Relaxed structures: Hf3ScAs2

In Hf3ScAs2, every As atom was replaced by P, Sb or Bi. Each began in the structure of Hf3ScAs2, and the atoms and the lattice relaxed within its symmetry.

Hf3ScAs2 (P-4m2), relaxed in GAM (VASP):
{"group": "P-4m2", "cell": {"a": 3.857, "c": 7.594}, "sites": [["As", "2g", 0, 0.5, 0.7357], ["Hf", "1a", 0, 0, 0], ["Hf", "2g", 0, 0.5, 0.3659], ["Sc", "1b", 0.5, 0.5, 0]]}

Hf3ScP2 (P-4m2), relaxed in PBEsol (VASP):
{"group": "P-4m2", "cell": {"a": 3.741, "c": 7.348}, "sites": [["Hf", "1a", 0, 0, 0], ["Hf", "2g", 0, 0.5, 0.3661], ["P", "2g", 0, 0.5, 0.7322], ["Sc", "1b", 0.5, 0.5, 0]]}

Hf3ScP2 (P-4m2), relaxed in GAM (VASP):
{"group": "P-4m2", "cell": {"a": 3.739, "c": 7.302}, "sites": [["Hf", "1a", 0, 0, 0], ["Hf", "2g", 0, 0.5, 0.3653], ["P", "2g", 0, 0.5, 0.7373], ["Sc", "1b", 0.5, 0.5, 0]]}

Hf3ScSb2 (P-4m2), relaxed in PBEsol (VASP):
{"group": "P-4m2", "cell": {"a": 4.008, "c": 7.942}, "sites": [["Hf", "1a", 0, 0, 0], ["Hf", "2g", 0, 0.5, 0.3659], ["Sb", "2g", 0, 0.5, 0.7303], ["Sc", "1b", 0.5, 0.5, 0]]}

Hf3ScSb2 (P-4m2), relaxed in GAM (VASP):
{"group": "P-4m2", "cell": {"a": 4.028, "c": 7.962}, "sites": [["Hf", "1a", 0, 0, 0], ["Hf", "2g", 0, 0.5, 0.3654], ["Sb", "2g", 0, 0.5, 0.7333], ["Sc", "1b", 0.5, 0.5, 0]]}

Hf3ScBi2 (P-4m2), unstable to distortion according to a learned potential, relaxed in PBEsol (VASP):
{"group": "P-4m2", "cell": {"a": 4.269, "c": 7.609}, "sites": [["Bi", "2g", 0, 0.5, 0.7061], ["Hf", "1a", 0, 0, 0], ["Hf", "2g", 0, 0.5, 0.3179], ["Sc", "1b", 0.5, 0.5, 0]]}

Hf3ScBi2 (P-4m2), unstable to distortion according to a learned potential, relaxed in GAM (VASP):
{"group": "P-4m2", "cell": {"a": 4.34, "c": 7.732}, "sites": [["Bi", "2g", 0, 0.5, 0.7068], ["Hf", "1a", 0, 0, 0], ["Hf", "2g", 0, 0.5, 0.3163], ["Sc", "1b", 0.5, 0.5, 0]]}

Hf3ScP2 (P-4m2), held on the lattice of Hf3ScAs2, relaxed in r2SCAN (VASP):
{"group": "P-4m2", "cell": {"a": 3.852, "c": 7.61}, "sites": [["Hf", "1a", 0, 0, 0], ["Hf", "2g", 0, 0.5, 0.367], ["P", "2g", 0, 0.5, 0.733], ["Sc", "1b", 0.5, 0.5, 0]]}

Hf3ScP2 (P-4m2), held on the lattice of Hf3ScAs2, relaxed in PBEsol (VASP):
{"group": "P-4m2", "cell": {"a": 3.821, "c": 7.562}, "sites": [["Hf", "1a", 0, 0, 0], ["Hf", "2g", 0, 0.5, 0.3666], ["P", "2g", 0, 0.5, 0.7331], ["Sc", "1b", 0.5, 0.5, 0]]}

Hf3ScP2 (P-4m2), held on the lattice of Hf3ScAs2, relaxed in GAM (VASP):
{"group": "P-4m2", "cell": {"a": 3.857, "c": 7.594}, "sites": [["Hf", "1a", 0, 0, 0], ["Hf", "2g", 0, 0.5, 0.365], ["P", "2g", 0, 0.5, 0.7397], ["Sc", "1b", 0.5, 0.5, 0]]}
